Ba2MnZn2F10 (C2/m)

The starting structure is that of Ba2Mg2MnF10 (C2/m), with Mg replaced by Zn.

Method
VASP relaxed the atoms and the lattice in PBE+U, with PBE PAW potentials (F, Mn_pv, Zn, Ba_sv_GW), a 520 eV cutoff, Gaussian smearing of 0.05 eV, U = 3.9 eV on Mn d and 4×4×3 k-points along the computed cell's own vectors. r2SCAN was run once at that geometry, with no U, from the same starting spins. The spins are collinear and spin–orbit coupling is left out, so no moment has an orbital part. An atom's moment is the part within a sphere round it, so the atoms' moments needn't add up to the cell's. In a test, such moments on V to Ni lay typically 0.2 to 0.4 μB from measured ordered moments. In a test, a search of spin orders like the one below ended with antiparallel spins for three in four known antiferromagnets, and with parallel ones for seven in eight ferromagnets.

Computing times, on virtual CPUs of a shared Intel Xeon server
Method | k-points | Work | Runs | Total CPU time
PBE+U (VASP) | 4×4×3 | 1 cell of 30 atoms, relaxed | 5 | 12 h
r2SCAN (VASP) | 4×4×3 | 1 cell of 30 atoms, fixed geometry | 1 | 5.2 h
A total includes any relaxation, mostly from another method's geometry, and further runs for band edges, spin states, other properties or references, whose cells and meshes can differ.

The PBE+U formation energy is against the pure elements, each relaxed by the same method but with no U on Mn. It includes the fitted corrections of Wang et al. (2021) that the Materials Project uses: −0.462 eV for each F and −1.668 eV for each Mn. In a test on known compounds, such values lay typically 0.05 eV per atom from measured enthalpies, and over 0.18 in one case of ten. It doesn't show whether the crystal is stable against other compounds.

Structure
The crystal is monoclinic (C2/m). Its 30-atom cell in fractional coordinates:
a, b, c = 9.962, 9.962, 8.132 Å; α, β, γ = 109.92°, 109.92°, 35.78°
F 0.3777 0.8462 0.0256
F 0.6223 0.1538 0.9744
F 0.1538 0.6223 0.9744
F 0.8462 0.3777 0.0256
F 0.5156 0.5156 0.1839
F 0.4844 0.4844 0.8161
F 0.0214 0.0214 0.1762
F 0.9786 0.9786 0.8238
F 0.5 0 0
F 0 0.5 0
F 0.1364 0.1364 0.7469
F 0.8636 0.8636 0.2531
F 0.2358 0.7642 0.5
F 0.7642 0.2358 0.5
F 0.4032 0.9086 0.484
F 0.5968 0.0914 0.516
F 0.0914 0.5968 0.516
F 0.9086 0.4032 0.484
F 0.235 0.235 0.273
F 0.765 0.765 0.727
Mn 0.076 0.076 0.4514
Mn 0.924 0.924 0.5486
Zn 0.2585 0.7415 0
Zn 0.7415 0.2585 0
Zn 0.176 0.176 0.0163
Zn 0.824 0.824 0.9837
Ba 0.2833 0.2833 0.6912
Ba 0.7167 0.7167 0.3088
Ba 0.3826 0.3826 0.2775
Ba 0.6174 0.6174 0.7225

Spin moments in μB, in the same order of atoms:
PBE+U: 0.00 0.00 0.00 0.00 0.00 0.00 0.02 −0.02 0.00 0.00 0.01 −0.01 0.00 0.00 0.02 −0.02 −0.02 0.02 0.00 0.00 4.67 −4.67 0.00 0.00 0.00 0.00 0.00 0.00 0.00 0.00
r2SCAN: 0.00 0.00 0.00 0.00 0.00 0.00 0.03 −0.03 0.00 0.00 0.02 −0.02 0.00 0.00 0.03 −0.03 −0.03 0.03 0.00 0.00 4.61 −4.61 0.00 0.00 0.00 0.00 0.00 0.00 0.00 0.00

Results
Net spin moment of the 30-atom cell: PBE+U gives 0.00 μB, r2SCAN gives 0.00 μB
Formation energy: PBE+U gives −3.321 eV/atom
Volume: PBE+U gives 14.68 Å³ per atom

In PBE+U the state given has antiparallel spins that cancel, and a gap at the computed k-points. Its spins started with sizes of 5 μB on Mn. The crystal was first relaxed from a start with parallel spins, and one other pattern of signs was then tried at that geometry. That lay 1 meV per atom of Mn below the first state, so it was relaxed in its turn and is the one given. The first had parallel spins, with a net moment of 10.00 μB for this cell. So small a difference leaves the true order open. The relaxation kept the symmetry of the atoms and their starting spins. Any distortions of under 0.02 Å were then averaged out.